Ba3Sc2S6 (I4/mmm)

Ba3Sc2S6 was derived from Ba3Y2S6 (I4/mmm; itself made from Ba3In2O6 by substitution) by replacing Y by Sc.

How was it computed?
The geometry is from PBEsol (VASP, 450 eV cutoff) under symmetry constraints. Values from the machine-learned potential PET-OMAD-S follow a separate relaxation.

Computing times, on virtual CPUs of a shared server
Method | k-points | One run
PBEsol (VASP) | 5×5×5 | 3.3 min on 1 CPU
PET-OMAD-S | n/a | under 1 s on 1 CPU
One run is the wall time to compute the 11-atom cell from scratch, at fixed geometry with those k-points, plus any analysis of its bands, orbitals and charges, which differs between methods.

The formation energy's elemental references include the S8 molecule.

Where are the atoms?
The crystal is tetragonal (I4/mmm). Its primitive cell in POSCAR format:
Ba3Sc2S6
1.0
0 0 4.8984
-4.8984 0 0
2.4492 -12.3522 2.4492
S Sc Ba
6 2 3
Direct
0.8009 0.1991 0.3981
0.1991 0.8009 0.6019
0.4172 0.0828 0.1655
0.9172 0.5828 0.1655
0.5828 0.9172 0.8345
0.0828 0.4172 0.8345
0.8969 0.1031 0.2061
0.1031 0.8969 0.7939
0.6754 0.3246 0.6492
0.3246 0.6754 0.3508
0.5 0.5 0

What does the calculation predict?
Property | Method and value
Band gap (eV) | PBEsol gives 0.96
Formation energy (eV/atom) | PBEsol gives −2.058, PET-OMAD-S gives −2.068
Volume per atom (Å³) | PBEsol gives 26.94, PET-OMAD-S gives 26.78
Bulk modulus (GPa) | PET-OMAD-S gives 51
Harmonic-mean electron mass (m_e) | PBEsol gives 0.937
Harmonic-mean hole mass (m_e) | PBEsol gives 0.60
Shear modulus (GPa) | PET-OMAD-S gives 24

In PBEsol the gap is direct; the valence edge is mainly S p; the conduction edge is mainly Sc d and Ba d.

What is known of its stability?
At 0 K, local-orbital PBE in the program CP2K finds no imaginary vibration at the zone centre.